Relaxed structures: MgCdZn2Se4

Superlattices of MgCdZn2Se4 and MgCdHg2Se4 were built with (010) interfaces. Each has n planes of Zn and then n of Hg, and n was varied. Indices refer to the conventional cell of the ordered crystal (Pmm2). On the tetragonal axes of the simpler crystal in which Mg and Zn aren't told apart, (010) is of the type {100}. Each stands free: its atoms and lattice relaxed, so the two kinds of layer share one in-plane lattice. The two pure crystals are given unstrained, in the same structure.

MgCdZn2Se4 (Pmm2), relaxed in HSE06 (VASP):
{"group": "Pmm2", "cell": {"a": 4.137, "b": 4.139, "c": 11.805}, "sites": [["Cd", "1a", 0, 0, 0.0057], ["Mg", "1d", 0.5, 0.5, 0.7396], ["Se", "1b", 0, 0.5, 0.1445], ["Se", "1b", 0, 0.5, 0.6113], ["Se", "1c", 0.5, 0, 0.3773], ["Se", "1c", 0.5, 0, 0.8667], ["Zn", "1a", 0, 0, 0.4942], ["Zn", "1d", 0.5, 0.5, 0.2607]]}

MgCdZn2Se4 (Pmm2), relaxed in PBEsol (VASP):
{"group": "Pmm2", "cell": {"a": 4.102, "b": 4.107, "c": 11.727}, "sites": [["Cd", "1a", 0, 0, 0.0072], ["Mg", "1d", 0.5, 0.5, 0.7393], ["Se", "1b", 0, 0.5, 0.1459], ["Se", "1b", 0, 0.5, 0.6087], ["Se", "1c", 0.5, 0, 0.3767], ["Se", "1c", 0.5, 0, 0.8683], ["Zn", "1a", 0, 0, 0.4929], ["Zn", "1d", 0.5, 0.5, 0.261]]}

MgCdZnHgSe4 (Pmm2), 1 + 1 superlattice, relaxed in PBEsol (VASP):
{"group": "Pmm2", "cell": {"a": 4.196, "b": 4.207, "c": 11.944}, "sites": [["Cd", "1a", 0, 0, 0.9949], ["Hg", "1d", 0.5, 0.5, 0.2614], ["Mg", "1d", 0.5, 0.5, 0.7395], ["Se", "1b", 0, 0.5, 0.1262], ["Se", "1b", 0, 0.5, 0.6151], ["Se", "1c", 0.5, 0, 0.3958], ["Se", "1c", 0.5, 0, 0.8619], ["Zn", "1a", 0, 0, 0.5053]]}

MgCdZnHgSe4 (Pmm2), 1 + 1 superlattice, relaxed in r2SCAN (VASP):
{"group": "Pmm2", "cell": {"a": 4.213, "b": 4.224, "c": 12.032}, "sites": [["Cd", "1a", 0, 0, 0.9938], ["Hg", "1d", 0.5, 0.5, 0.2618], ["Mg", "1d", 0.5, 0.5, 0.7391], ["Se", "1b", 0, 0.5, 0.1256], ["Se", "1b", 0, 0.5, 0.6165], ["Se", "1c", 0.5, 0, 0.397], ["Se", "1c", 0.5, 0, 0.8598], ["Zn", "1a", 0, 0, 0.5064]]}

MgCdZnHgSe4 (Pm), 2 + 2 superlattice, relaxed in HSE06 (VASP):
{"group": "Pm", "cell": {"a": 8.487, "b": 4.234, "c": 11.968, "beta": 90.09}, "sites": [["Cd", "1a", 0.0058, 0, 0.9995], ["Cd", "1a", 0.4917, 0, 0.0005], ["Hg", "1a", 0.497, 0, 0.4975], ["Hg", "1b", 0.7586, 0.5, 0.7434], ["Mg", "1b", 0.2464, 0.5, 0.2545], ["Mg", "1b", 0.7535, 0.5, 0.2558], ["Se", "1a", 0.2352, 0, 0.3747], ["Se", "1a", 0.2476, 0, 0.859], ["Se", "1a", 0.7492, 0, 0.8765], ["Se", "1a", 0.7642, 0, 0.3799], ["Se", "1b", 0.0006, 0.5, 0.1316], ["Se", "1b", 0.0139, 0.5, 0.6151], ["Se", "1b", 0.4879, 0.5, 0.6306], ["Se", "1b", 0.4985, 0.5, 0.1361], ["Zn", "1a", 0.0042, 0, 0.5007], ["Zn", "1b", 0.2456, 0.5, 0.7448]]}

MgCdZnHgSe4 (Pm), 2 + 2 superlattice, relaxed in PBEsol (VASP):
{"group": "Pm", "cell": {"a": 8.438, "b": 4.205, "c": 11.872, "beta": 90.12}, "sites": [["Cd", "1a", 0.0065, 0, 0.9984], ["Cd", "1a", 0.4902, 0, 0.9993], ["Hg", "1a", 0.4967, 0, 0.4982], ["Hg", "1b", 0.7601, 0.5, 0.7433], ["Mg", "1b", 0.2466, 0.5, 0.2544], ["Mg", "1b", 0.7536, 0.5, 0.2559], ["Se", "1a", 0.2337, 0, 0.376], ["Se", "1a", 0.2471, 0, 0.8575], ["Se", "1a", 0.7487, 0, 0.877], ["Se", "1a", 0.7654, 0, 0.3819], ["Se", "1b", 0.0006, 0.5, 0.1301], ["Se", "1b", 0.0153, 0.5, 0.6149], ["Se", "1b", 0.4875, 0.5, 0.632], ["Se", "1b", 0.4986, 0.5, 0.1345], ["Zn", "1a", 0.0043, 0, 0.502], ["Zn", "1b", 0.2453, 0.5, 0.7446]]}

MgCdZnHgSe4 (Pm), 2 + 2 superlattice, relaxed in r2SCAN (VASP):
{"group": "Pm", "cell": {"a": 8.484, "b": 4.222, "c": 11.941, "beta": 90.16}, "sites": [["Cd", "1a", 0.0059, 0, 0.9989], ["Cd", "1a", 0.4897, 0, 0.0003], ["Hg", "1a", 0.4975, 0, 0.4972], ["Hg", "1b", 0.7606, 0.5, 0.7427], ["Mg", "1b", 0.2461, 0.5, 0.2548], ["Mg", "1b", 0.7539, 0.5, 0.2559], ["Se", "1a", 0.2336, 0, 0.3749], ["Se", "1a", 0.2465, 0, 0.8574], ["Se", "1a", 0.748, 0, 0.8774], ["Se", "1a", 0.7662, 0, 0.3805], ["Se", "1b", 0.0006, 0.5, 0.1317], ["Se", "1b", 0.0158, 0.5, 0.6142], ["Se", "1b", 0.4869, 0.5, 0.6318], ["Se", "1b", 0.4982, 0.5, 0.1369], ["Zn", "1a", 0.0049, 0, 0.5012], ["Zn", "1b", 0.2455, 0.5, 0.7441]]}

MgCdHg2Se4 (Pmm2), relaxed in HSE06 (VASP):
{"group": "Pmm2", "cell": {"a": 4.335, "b": 4.336, "c": 12.163}, "sites": [["Cd", "1a", 0, 0, 0.0063], ["Hg", "1a", 0, 0, 0.4937], ["Hg", "1d", 0.5, 0.5, 0.7508], ["Mg", "1d", 0.5, 0.5, 0.2494], ["Se", "1b", 0, 0.5, 0.1336], ["Se", "1b", 0, 0.5, 0.6222], ["Se", "1c", 0.5, 0, 0.3647], ["Se", "1c", 0.5, 0, 0.8794]]}

MgCdHg2Se4 (Pmm2), relaxed in PBEsol (VASP):
{"group": "Pmm2", "cell": {"a": 4.315, "b": 4.316, "c": 12.057}, "sites": [["Cd", "1a", 0, 0, 0.0057], ["Hg", "1a", 0, 0, 0.4942], ["Hg", "1d", 0.5, 0.5, 0.7512], ["Mg", "1d", 0.5, 0.5, 0.249], ["Se", "1b", 0, 0.5, 0.1321], ["Se", "1b", 0, 0.5, 0.6227], ["Se", "1c", 0.5, 0, 0.3652], ["Se", "1c", 0.5, 0, 0.8798]]}

MgCdHg2Se4 (Pmm2), relaxed in r2SCAN (VASP):
{"group": "Pmm2", "cell": {"a": 4.336, "b": 4.337, "c": 12.156}, "sites": [["Cd", "1a", 0, 0, 0.0067], ["Hg", "1a", 0, 0, 0.4932], ["Hg", "1d", 0.5, 0.5, 0.7511], ["Mg", "1d", 0.5, 0.5, 0.2491], ["Se", "1b", 0, 0.5, 0.1339], ["Se", "1b", 0, 0.5, 0.6222], ["Se", "1c", 0.5, 0, 0.3634], ["Se", "1c", 0.5, 0, 0.8804]]}
